Au3Ag2In (Pmmn)

The starting structure is a calculated one from the Alexandria database (agm003410929).

Method
r2SCAN: meta-GGA DFT (our DFT code), gave the structure
PBEsol: plane-wave DFT (our DFT code), relaxed for itself
PET-MAD-S 1.6: machine-learned potential, relaxed for itself
HISS: hybrid DFT (our DFT code), at the r2SCAN geometry

Computing times, on virtual CPUs of a shared AMD EPYC server
Method | k-points | One run
r2SCAN (our DFT code) | 7×4×7 | 2.5 min on 1 CPU
r2SCAN (VASP) | 7×4×7 | not given
PBEsol (our DFT code) | 7×4×7 | 67 s on 1 CPU
r2SCAN+SOC (our DFT code) | 7×4×7 | 94 s on 4 CPUs
OFR2 (VASP) | 7×4×7 | not given
HISS (our DFT code) | 7×4×7 | 86 s on 12 CPUs
HSE06 (our DFT code) | 7×4×7 | 73 s on 12 CPUs
PET-MAD-S 1.6 | n/a | under 1 s on 1 CPU
One run is the wall time to compute the 12-atom cell from scratch, at fixed geometry with those k-points, plus any analysis of its bands, orbitals and charges, which differs between methods.

HISS tends to make a metal's bands too wide and its moments too large, so a GGA is often nearer to measurement. HISS is a doubly range-separated hybrid on PBE, with exact exchange only at middle range. The density of states is a broadened average over interpolated bands, and can be 20% or more from the value at the Fermi level itself.

Structure
Orthorhombic, Pmmn (No. 59, origin choice 1), with a = 4.852 Å, b = 8.673 Å, c = 5.143 Å
Ag 4e (0, 0.166, 0.902)
In 2b (1/2, 0, 0.091)
Au 2a (0, 0, 0.398), 4e (0, 0.332, 0.405)

Properties
Property | Method and value
Formation energy (eV/atom) | r2SCAN gives −0.099, PBEsol gives −0.099, PET-MAD-S 1.6 gives −0.074
Volume per atom (Å³) | r2SCAN gives 18.03, PBEsol gives 17.46, PET-MAD-S 1.6 gives 18.27
Bulk modulus (GPa) | PBEsol gives 135, PET-MAD-S 1.6 gives 95
Density of states within 0.4 eV of E_F (states/eV per atom) | r2SCAN gives 0.26, PBEsol gives 0.28, HISS gives 0.22
Highest phonon at Γ (cm⁻¹) | PBEsol gives 162, PET-MAD-S 1.6 gives 145

It has no band gap in r2SCAN. It has none in HISS or HSE06 either.

Stability
At 0 K, PBEsol finds no imaginary vibration at the zone centre.